Relaxed structures: PdNiGe

In PdNiGe, one Pd atom in 8 was replaced by Mg, Al or As. All runs used one cell of 24 atoms, in which the atoms and the lattice relaxed.

Mg substituting for Pd in PdNiGe (P4/nmm), 1 in 8, relaxed in r2SCAN:
{"group": "I4mm", "cell": {"a": 7.317, "c": 12.331}, "sites": [["Ge", "2a", 0, 0, 0.38], ["Ge", "2a", 0, 0, 0.8817], ["Ge", "4b", 0, 0.5, 0.3765], ["Ge", "8c", 0.2421, 0.2421, 0.6216], ["Mg", "2a", 0, 0, 0.1683], ["Ni", "8d", 0, 0.251, 0.003], ["Ni", "8d", 0, 0.2519, 0.4977], ["Pd", "2a", 0, 0, 0.6804], ["Pd", "4b", 0, 0.5, 0.1783], ["Pd", "8c", 0.2491, 0.2491, 0.8228]]}

Mg substituting for Pd in PdNiGe (P4/nmm), 1 in 8, relaxed in PBEsol:
{"group": "I4mm", "cell": {"a": 7.259, "c": 12.328}, "sites": [["Ge", "2a", 0, 0, 0.3789], ["Ge", "2a", 0, 0, 0.8811], ["Ge", "4b", 0, 0.5, 0.3756], ["Ge", "8c", 0.2416, 0.2416, 0.6224], ["Mg", "2a", 0, 0, 0.1685], ["Ni", "8d", 0, 0.2513, 0.0032], ["Ni", "8d", 0, 0.2516, 0.4975], ["Pd", "2a", 0, 0, 0.6808], ["Pd", "4b", 0, 0.5, 0.1783], ["Pd", "8c", 0.2491, 0.2491, 0.8227]]}

Mg substituting for Pd in PdNiGe (P4/nmm), 1 in 8, relaxed in r2SCAN+rVV10:
{"group": "I4mm", "cell": {"a": 7.284, "c": 12.301}, "sites": [["Ge", "2a", 0, 0, 0.3795], ["Ge", "2a", 0, 0, 0.8816], ["Ge", "4b", 0, 0.5, 0.3763], ["Ge", "8c", 0.2421, 0.2421, 0.6218], ["Mg", "2a", 0, 0, 0.1683], ["Ni", "8d", 0, 0.2512, 0.003], ["Ni", "8d", 0, 0.2518, 0.4976], ["Pd", "2a", 0, 0, 0.6805], ["Pd", "4b", 0, 0.5, 0.1783], ["Pd", "8c", 0.249, 0.249, 0.8228]]}

Mg substituting for Pd in PdNiGe (P4/nmm), 1 in 8, relaxed in HSE06:
{"group": "I4mm", "cell": {"a": 7.28, "c": 12.374}, "sites": [["Ge", "2a", 0, 0, 0.3815], ["Ge", "2a", 0, 0, 0.8832], ["Ge", "4b", 0, 0.5, 0.3767], ["Ge", "8c", 0.2407, 0.2407, 0.6208], ["Mg", "2a", 0, 0, 0.1689], ["Ni", "8d", 0, 0.2512, 0.0036], ["Ni", "8d", 0, 0.2522, 0.4974], ["Pd", "2a", 0, 0, 0.6827], ["Pd", "4b", 0, 0.5, 0.1797], ["Pd", "8c", 0.2497, 0.2497, 0.3209]]}

Al substituting for Pd in PdNiGe (P4/nmm), 1 in 8, relaxed in r2SCAN:
{"group": "I4mm", "cell": {"a": 7.36, "c": 12.145}, "sites": [["Al", "2a", 0, 0, 0.1498], ["Ge", "2a", 0, 0, 0.3574], ["Ge", "2a", 0, 0, 0.8881], ["Ge", "4b", 0, 0.5, 0.379], ["Ge", "8c", 0.2382, 0.2382, 0.6232], ["Ni", "8d", 0, 0.2447, 0.4916], ["Ni", "8d", 0, 0.2527, 0.0103], ["Pd", "2a", 0, 0, 0.6807], ["Pd", "4b", 0, 0.5, 0.18], ["Pd", "8c", 0.2354, 0.2354, 0.8264]]}

Al substituting for Pd in PdNiGe (P4/nmm), 1 in 8, relaxed in PBEsol:
{"group": "I4mm", "cell": {"a": 7.302, "c": 12.148}, "sites": [["Al", "2a", 0, 0, 0.1503], ["Ge", "2a", 0, 0, 0.3569], ["Ge", "2a", 0, 0, 0.8878], ["Ge", "4b", 0, 0.5, 0.3779], ["Ge", "8c", 0.2378, 0.2378, 0.6241], ["Ni", "8d", 0, 0.2446, 0.4916], ["Ni", "8d", 0, 0.2535, 0.01], ["Pd", "2a", 0, 0, 0.6816], ["Pd", "4b", 0, 0.5, 0.1797], ["Pd", "8c", 0.2358, 0.2358, 0.8263]]}

Al substituting for Pd in PdNiGe (P4/nmm), 1 in 8, relaxed in r2SCAN+rVV10:
{"group": "I4mm", "cell": {"a": 7.328, "c": 12.116}, "sites": [["Al", "2a", 0, 0, 0.1501], ["Ge", "2a", 0, 0, 0.3573], ["Ge", "2a", 0, 0, 0.8879], ["Ge", "4b", 0, 0.5, 0.3788], ["Ge", "8c", 0.2384, 0.2384, 0.6234], ["Ni", "8d", 0, 0.2448, 0.4918], ["Ni", "8d", 0, 0.2529, 0.0101], ["Pd", "2a", 0, 0, 0.681], ["Pd", "4b", 0, 0.5, 0.1799], ["Pd", "8c", 0.2358, 0.2358, 0.8264]]}

Al substituting for Pd in PdNiGe (P4/nmm), 1 in 8, relaxed in HSE06:
{"group": "I4mm", "cell": {"a": 7.316, "c": 12.209}, "sites": [["Al", "2a", 0, 0, 0.1501], ["Ge", "2a", 0, 0, 0.3552], ["Ge", "2a", 0, 0, 0.8905], ["Ge", "4b", 0, 0.5, 0.3801], ["Ge", "8c", 0.2359, 0.2359, 0.6222], ["Ni", "8d", 0, 0.2439, 0.4903], ["Ni", "8d", 0, 0.2533, 0.012], ["Pd", "2a", 0, 0, 0.6829], ["Pd", "4b", 0, 0.5, 0.1828], ["Pd", "8c", 0.2343, 0.2343, 0.8243]]}

As substituting for Pd in PdNiGe (P4/nmm), 1 in 8, relaxed in r2SCAN:
{"group": "I4mm", "cell": {"a": 7.366, "c": 12.243}, "sites": [["As", "2a", 0, 0, 0.1337], ["Ge", "2a", 0, 0, 0.364], ["Ge", "2a", 0, 0, 0.8873], ["Ge", "4b", 0, 0.5, 0.3791], ["Ge", "8c", 0.2365, 0.2365, 0.624], ["Ni", "8d", 0, 0.2452, 0.4932], ["Ni", "8d", 0, 0.2562, 0.009], ["Pd", "2a", 0, 0, 0.6832], ["Pd", "4b", 0, 0.5, 0.1816], ["Pd", "8c", 0.2403, 0.2403, 0.8264]]}

As substituting for Pd in PdNiGe (P4/nmm), 1 in 8, relaxed in PBEsol:
{"group": "I4mm", "cell": {"a": 7.307, "c": 12.23}, "sites": [["As", "2a", 0, 0, 0.1354], ["Ge", "2a", 0, 0, 0.3619], ["Ge", "2a", 0, 0, 0.8871], ["Ge", "4b", 0, 0.5, 0.378], ["Ge", "8c", 0.2364, 0.2364, 0.625], ["Ni", "8d", 0, 0.245, 0.4931], ["Ni", "8d", 0, 0.2567, 0.0088], ["Pd", "2a", 0, 0, 0.6837], ["Pd", "4b", 0, 0.5, 0.1811], ["Pd", "8c", 0.2403, 0.2403, 0.8265]]}

As substituting for Pd in PdNiGe (P4/nmm), 1 in 8, relaxed in r2SCAN+rVV10:
{"group": "I4mm", "cell": {"a": 7.33, "c": 12.214}, "sites": [["As", "2a", 0, 0, 0.1345], ["Ge", "2a", 0, 0, 0.3631], ["Ge", "2a", 0, 0, 0.8872], ["Ge", "4b", 0, 0.5, 0.3789], ["Ge", "8c", 0.2366, 0.2366, 0.6242], ["Ni", "8d", 0, 0.245, 0.4932], ["Ni", "8d", 0, 0.2564, 0.0089], ["Pd", "2a", 0, 0, 0.6833], ["Pd", "4b", 0, 0.5, 0.1816], ["Pd", "8c", 0.2405, 0.2405, 0.8264]]}

As substituting for Pd in PdNiGe (P4/nmm), 1 in 8, relaxed in HSE06:
{"group": "I4mm", "cell": {"a": 7.326, "c": 12.274}, "sites": [["As", "2a", 0, 0, 0.1336], ["Ge", "2a", 0, 0, 0.3627], ["Ge", "2a", 0, 0, 0.8888], ["Ge", "4b", 0, 0.5, 0.3802], ["Ge", "8c", 0.2359, 0.2359, 0.6233], ["Ni", "8d", 0, 0.2446, 0.4929], ["Ni", "8d", 0, 0.256, 0.0096], ["Pd", "2a", 0, 0, 0.6849], ["Pd", "4b", 0, 0.5, 0.1838], ["Pd", "8c", 0.2405, 0.2405, 0.8248]]}
